Relaxed structures: Ga3AlN4

Hydrostatic pressure was applied to Ga3AlN4. The atoms and the lattice relaxed at each pressure.

Ga3AlN4 (P3m1), at 5 GPa, relaxed in PBEsol (VASP):
{"group": "P3m1", "cell": {"a": 3.138, "c": 10.195}, "sites": [["Al", "1a", 0, 0, 0.7513], ["Ga", "1a", 0, 0, 0.2506], ["Ga", "1c", "2/3", "1/3", 0.5032], ["Ga", "1c", "2/3", "1/3", 0.9975], ["N", "1a", 0, 0, 0.0605], ["N", "1a", 0, 0, 0.5668], ["N", "1c", "2/3", "1/3", 0.3132], ["N", "1c", "2/3", "1/3", 0.807]]}

Ga3AlN4 (P3m1), at 10 GPa, relaxed in PBEsol (VASP):
{"group": "P3m1", "cell": {"a": 3.115, "c": 10.118}, "sites": [["Al", "1a", 0, 0, 0.7513], ["Ga", "1a", 0, 0, 0.2506], ["Ga", "1c", "2/3", "1/3", 0.5032], ["Ga", "1c", "2/3", "1/3", 0.9975], ["N", "1a", 0, 0, 0.0605], ["N", "1a", 0, 0, 0.5668], ["N", "1c", "2/3", "1/3", 0.3132], ["N", "1c", "2/3", "1/3", 0.807]]}

Ga3AlN4 (P3m1), at 20 GPa, relaxed in PBEsol (VASP):
{"group": "P3m1", "cell": {"a": 3.074, "c": 9.985}, "sites": [["Al", "1a", 0, 0, 0.7514], ["Ga", "1a", 0, 0, 0.2505], ["Ga", "1c", "2/3", "1/3", 0.5033], ["Ga", "1c", "2/3", "1/3", 0.9973], ["N", "1a", 0, 0, 0.0605], ["N", "1a", 0, 0, 0.5669], ["N", "1c", "2/3", "1/3", 0.3133], ["N", "1c", "2/3", "1/3", 0.8068]]}
